Relaxed structures: Ag2GaAlS4

One point defect at a time was put into Ag2GaAlS4: S vacancy; Ag-on-S antisite; Ga vacancy. The perfect cell has 32 atoms. Its lattice was held, and the atoms relaxed.

A neutral S vacancy in Ag2GaAlS4 (I-4), 32-atom cell, relaxed in PBEsol:
31
Lattice="5.6408 -5.6408 0 5.6408 5.6408 0 0 5.6408 10.4662" pbc="T T T"
Ag 8.321 -2.863 0.044
Ga 5.536 -0.052 0.109
Ag 8.509 2.726 0.104
S 7.003 4.402 1.291
S 4.092 1.21 1.412
S 7.009 -1.253 1.47
S 10.036 1.272 1.482
Al 2.618 0.017 2.72
Al 8.506 0.006 2.673
Ag 5.542 2.866 2.674
Ag 0.874 2.256 2.9
S 4.003 -1.408 3.811
S 7.212 1.406 3.91
S 3.988 4.259 4.041
Ag 6.496 6.179 4.967
Ga 2.555 2.764 5.063
Ag 5.549 -0.012 5.22
Ga 8.504 2.816 5.174
S 6.99 4.075 6.399
S 4.385 7.195 6.403
S 4.089 1.63 6.456
S 1.345 4.051 6.575
Al 5.532 2.864 7.731
Ag 2.86 5.711 7.744
Ag 8.318 5.695 7.804
Al 5.586 8.464 7.882
S 6.781 1.427 9.022
S 9.941 4.229 9.149
S 4.356 4.218 9.15
S 6.774 7.056 9.273
Ga 11.234 5.646 10.427

A neutral Ag-on-S antisite in Ag2GaAlS4 (I-4), 32-atom cell, spin-polarized, relaxed in PBEsol:
32
Lattice="5.6408 -5.6408 0 5.6408 5.6408 0 0 5.6408 10.4662" pbc="T T T"
Ga 5.665 0.033 0.001
Ag 2.869 2.743 0.042
S 7.162 4.232 1.159
S 7.133 -1.191 1.284
S 10.015 1.107 1.384
S 4.232 1.165 1.372
Ag 5.341 -2.505 2.31
Al 2.667 -0.025 2.56
Ag 5.653 2.862 2.581
Al 8.495 -0.006 2.666
S 4.003 -1.285 3.941
Ag 1.036 1.287 3.904
S 7.255 1.415 3.913
S 3.984 4.148 3.903
Ga 2.577 2.747 5.197
Ga 8.459 2.865 5.184
Ag 5.668 -0.001 5.329
Ag 5.268 5.273 5.629
S 4.264 1.696 6.498
S 4.384 7.392 6.454
S 7.138 4.053 6.631
S 1.502 4.204 6.693
Ag 3.058 5.807 7.829
Ag 8.574 5.767 7.844
Al 5.68 2.795 7.851
Al 5.718 8.585 7.874
S 6.907 1.396 9.149
S 4.482 4.225 9.147
S 6.868 7.077 9.124
S 10.027 4.225 9.168
Ag 3.04 2.626 10.408
Ga 0.102 5.541 10.431
